Tetragonal CdAl2Te4 from first principles

CdAl2Te4 was derived from ZnAl2Te4 (P-42m) by replacing Zn by Cd.

The geometry is from HSE06 (our DFT code, 420 eV cutoff) under symmetry constraints. Values from r2SCAN (our DFT code) and the machine-learned potential PET-OMAD-S follow a separate relaxation.

Computing times, on virtual CPUs of a shared AMD EPYC server
Method | k-points | One run
HSE06 (our DFT code) | 5×5×5 | 62 s on 4 CPUs
r2SCAN (our DFT code) | 5×5×5 | 43 s on 1 CPU
r2SCAN+rVV10 (VASP) | 5×5×5 | not given
mBEEF (VASP) | 5×5×5 | not given
SCAN0 (VASP) | 3×3×3 | not given
PET-OMAD-S | n/a | under 1 s on 1 CPU
One run is the wall time to compute the 7-atom cell from scratch, at fixed geometry with those k-points, plus any analysis of its bands, orbitals and charges, which differs between methods. Semilocal runs correct the energies, forces and stresses of SCAN0 (VASP) for a coarse k-mesh, and a single run's time leaves them out.

Spin-orbit coupling is left out of the properties listed below, though the crystal holds Te.

Property | HSE06 | r2SCAN | PET-OMAD-S
Band gap (eV) | 2.23 | 1.91 | n/a
Formation energy (eV/atom) | −0.587 | −0.568 | −0.390
Volume per atom (Å³) | 32.84 | 32.91 | 31.67
Bulk modulus (GPa) | 33 | 34 | 32
Harmonic-mean electron mass (m_e) | n/a | 0.229 | n/a
Shear modulus (GPa) | 17 | 17 | 15

In HSE06 the gap is indirect. SCAN0 typically makes a semiconductor's gap 0.7 eV too wide. The hybrid SCAN0 in the program VASP disagrees on the band gap, giving 3.11 eV. All-electron WC in the program FLEUR disagrees on the band gap, giving 1.35 eV.

A sample of this composition has been made, with a cell that fits I-4 (quoted by Anonymous, 2026).

At 0 K, PBEsol in the program VASP finds no imaginary vibration at the zone centre.

The crystal is tetragonal (P-42m). Its primitive cell in JSON:
{"lattice_angstrom": [[5.9898, 0.0, 0.0], [0.0, 5.9898, 0.0], [0.0, 0.0, 6.4082]], "species": ["Al", "Al", "Cd", "Te", "Te", "Te", "Te"], "fractional": [[0.5, 0.0, 0.5], [0.0, 0.5, 0.5], [0.0, 0.0, 0.0], [0.2723, 0.2723, 0.254], [0.2723, 0.7277, 0.746], [0.7277, 0.7277, 0.254], [0.7277, 0.2723, 0.746]]}

Al has 4 Te at 2.65 Å; Cd has 4 Te at 2.82 Å.